Orthorhombic Rh4Cu2Ag3 from first principles

Rh4Cu2Ag3 was built from Rh4Cu5 (I4/mmm) by replacing 60% of the Cu by Ag in an ordered pattern.

The geometry is from r2SCAN (VASP, 500 eV cutoff) under symmetry constraints. Values from PBEsol (VASP), the machine-learned potential PET-OMAD-S and LDA (GPAW) follow a separate relaxation.

Computing times, on virtual CPUs of a shared Intel Xeon server
Method | k-points | One run
r2SCAN (VASP) | 9×9×9 | not given
PBEsol (VASP) | 9×9×9 | not given
LDA (GPAW) | 9×9×9 | 3.3 min on 8 CPUs
r2SCAN+rVV10 (VASP) | 9×9×9 | not given
PET-OMAD-S | n/a | under 1 s on 1 CPU
One run is the wall time to compute the 9-atom cell from scratch, at fixed geometry with those k-points, plus any analysis of its bands, orbitals and charges, which differs between methods.

Optical values are for the mean permittivity over polarisations, from direct transitions, broadened by 0.1 eV or more, and lack excitons, local fields and phonons. They have a k-mesh of their own (12×12×12), which can leave them a few per cent off. Free electrons have Gaussian fillings of 0.2 eV here, and an assumed damping of 0.1 eV. In tests on known metals, the reflectance of orange or red light was typically 5 points off, but up to 30 in coloured ones such as copper and gold. In tests on known crystals, the index and extinction at 193 nm were typically 0.1 off, and at times 0.6. The density of states is a broadened average over interpolated bands, and can be 20% or more from the value at the Fermi level itself.

The crystal is orthorhombic, Immm (No. 71), with a = 3.813 Å, b = 8.148 Å, c = 8.398 Å. Its sites are Ag 2a (0, 0, 0), 4g (0, 0.337, 0); Cu 4i (0, 0, 0.325); Rh 8l (0, 0.335, 0.325).

Property | Method and value
Formation energy (eV/atom) | r2SCAN gives 0.231, PBEsol gives 0.240, PET-OMAD-S gives 0.244, LDA gives 0.237
Volume per atom (Å³) | r2SCAN gives 14.50, PBEsol gives 14.11, PET-OMAD-S gives 14.08, LDA gives 13.79
Reflectance at 589 nm (%) | r2SCAN gives 68.2, PBEsol gives 68.7
Refractive index at 589 nm | r2SCAN gives 2.84, PBEsol gives 2.68
Extinction coefficient at 193 nm | r2SCAN gives 1.67, PBEsol gives 1.64
Bulk modulus (GPa) | PET-OMAD-S gives 179
Density of states within 0.4 eV of E_F (states/eV per atom) | r2SCAN gives 1.14, PBEsol gives 1.19, LDA gives 1.15

It has no band gap in r2SCAN, and the states at the Fermi level are mainly Rh d.

At 0 K, PET-OMAD-S finds no imaginary vibration in a supercell of 72 atoms. In r2SCAN it is unstable against its elements.